Relaxed structures: TiCo2Se3

Sheets with different numbers of layers were taken from layered TiCo2Se3, stacked as in the bulk. Each sheet stands free in vacuum, and its atoms and in-plane lattice relaxed.

A sheet of TiCo2Se3 (P21/m), 1 layer, spin-polarized, relaxed in r2SCAN+rVV10:
12
Lattice="10.592 0 0 0 3.5282 0 0 0 16.4792" pbc="T T F"
Se 4.669 0.882 6.521
Se 1.104 2.646 6.644
Se 8.088 2.646 6.627
Co 3.3 2.646 7.601
Ti 6.032 2.646 7.989
Co 9.905 2.646 8.228
Co 8.08 0.882 8.252
Ti 1.362 0.882 8.491
Co 4.093 0.882 8.879
Se 6.29 0.882 9.835
Se 9.897 0.882 9.853
Se 2.724 2.646 9.958

A sheet of TiCo2Se3 (P21/m), 1 layer, spin-polarized, relaxed in rVV10:
12
Lattice="10.5855 0 0 0 3.5639 0 0 0 16.4792" pbc="T T F"
Se 4.623 0.891 6.509
Se 1.069 2.673 6.568
Se 8.068 2.673 6.633
Co 3.272 2.673 7.559
Ti 5.981 2.673 8.059
Co 8.076 0.891 8.241
Co 9.898 2.673 8.238
Ti 1.408 0.891 8.42
Co 4.117 0.891 8.92
Se 9.906 0.891 9.847
Se 6.319 0.891 9.911
Se 2.765 2.673 9.97

A sheet of TiCo2Se3 (P21/m), 2 layers, spin-polarized, relaxed in r2SCAN+rVV10:
24
Lattice="10.6158 0 0 0 3.5268 0 0 0 22.5783" pbc="T T F"
Se 4.705 0.882 6.423
Se 1.116 2.645 6.521
Se 8.107 2.645 6.539
Co 3.323 2.645 7.481
Ti 6.059 2.645 7.912
Co 9.94 2.645 8.124
Co 8.096 0.882 8.168
Ti 1.397 0.882 8.361
Co 4.125 0.882 8.768
Se 9.945 0.882 9.73
Se 6.316 0.882 9.757
Se 2.744 2.645 9.832
Se 1.46 0.882 12.746
Se 4.874 2.645 12.848
Se 8.503 2.645 12.821
Co 0.079 2.645 13.811
Ti 2.807 2.645 14.217
Co 6.724 2.645 14.41
Co 4.88 0.882 14.454
Ti 8.76 0.882 14.667
Co 0.881 0.882 15.097
Se 6.712 0.882 16.04
Se 3.088 0.882 16.057
Se 10.115 2.645 16.156

A sheet of TiCo2Se3 (P21/m), 2 layers, spin-polarized, relaxed in rVV10:
24
Lattice="10.5831 0 0 0 3.5684 0 0 0 22.5783" pbc="T T F"
Se 4.617 0.892 6.431
Se 1.047 2.676 6.465
Se 8.044 2.676 6.578
Co 3.254 2.676 7.452
Ti 5.952 2.676 8.006
Co 8.053 0.892 8.174
Co 9.885 2.676 8.157
Ti 1.405 0.892 8.306
Co 4.098 0.892 8.832
Se 9.897 0.892 9.746
Se 6.298 0.892 9.852
Se 2.754 2.676 9.861
Se 1.437 0.892 12.717
Se 8.476 2.676 12.726
Se 4.877 2.676 12.833
Co 0.093 2.676 13.746
Ti 2.786 2.676 14.273
Co 4.889 0.892 14.422
Co 6.721 2.676 14.404
Ti 8.822 0.892 14.573
Co 0.937 0.892 15.127
Se 6.73 0.892 16.001
Se 3.144 0.892 16.113
Se 10.157 2.676 16.148
